IrCo4 (I4/m)

The starting structure is a calculated one from the Alexandria database (agm003193447).

Method
Structure relaxed by r2SCAN in the program VASP. Also run on that structure: PBEsol+SOC (VASP). Relaxed separately: PBEsol (VASP) and the machine-learned potential PET-OMat-S.

Computing times, on virtual CPUs of a shared Intel Xeon server
Method | k-points | One run
r2SCAN (VASP) | 13×13×13 | not given
PBEsol (VASP) | 13×13×13 | not given
PBEsol+SOC (VASP) | 13×13×13 | not given
TASK (VASP) | 13×13×13 | not given
SCAN+rVV10 (VASP) | 13×13×13 | not given
PET-OMat-S | n/a | under 1 s on 1 CPU
PBEsol+DMFT (w2dynamics) | 12×12×12 | 6.7 min on 8 CPUs
One run is the wall time to compute the 5-atom cell from scratch, at fixed geometry with those k-points, plus any analysis of its bands, orbitals and charges, which differs between methods. DMFT's k-points and times are for primitive cells, which can have fewer atoms, and one run covers its bands and all the iterations of its loop.

r2SCAN tends to overstate a metal's moments. The density of states is a broadened average over interpolated bands, and can be 20% or more from the value at the Fermi level itself. Bulk IrCo4 was computed with parallel spins. At its relaxed geometry under PBEsol, the lower of two antiparallel starts ends within 15 meV per magnetic atom, so the true order is left open. That test may not hold for r2SCAN, which finds much larger moments.

Structure
{"space_group": "I4/m (No. 87)", "abc_angstrom": [5.716, 5.716, 3.615], "angles": [90, 90, 90], "sites": [["Co", "8h", 0.1955, 0.4014, 0], ["Ir", "2a", 0, 0, 0]]}

Properties
Formation energy (eV/atom): r2SCAN gives −0.005, PBEsol gives 0.045, PET-OMat-S gives 0.035
Spin moment per atom (μB): r2SCAN gives 1.72, PBEsol gives 1.01, PBEsol+SOC gives 1.33
Volume per atom (Å³): r2SCAN gives 11.81, PBEsol gives 11.02, PET-OMat-S gives 11.68
Bulk modulus (GPa): PET-OMat-S gives 135
Density of states at E_F (states/eV per atom): r2SCAN gives 0.75, PBEsol gives 1.65, PBEsol+SOC gives 1.56
Highest phonon at Γ (cm⁻¹): PBEsol gives 252, PET-OMat-S gives 227

It has no band gap in r2SCAN, and the states at the Fermi level are mainly Co d. Dynamical mean-field theory (PBEsol+DMFT in w2dynamics; U = 7.3 eV and J = 0.88 eV on Co d) describes the paramagnet at 600 K. Such results depend on U and J. The paramagnet is a Fermi liquid. It has a mass enhancement of 2.0 and no large unscreened d moment.

Stability
At 0 K, PBEsol finds no imaginary vibration at the zone centre.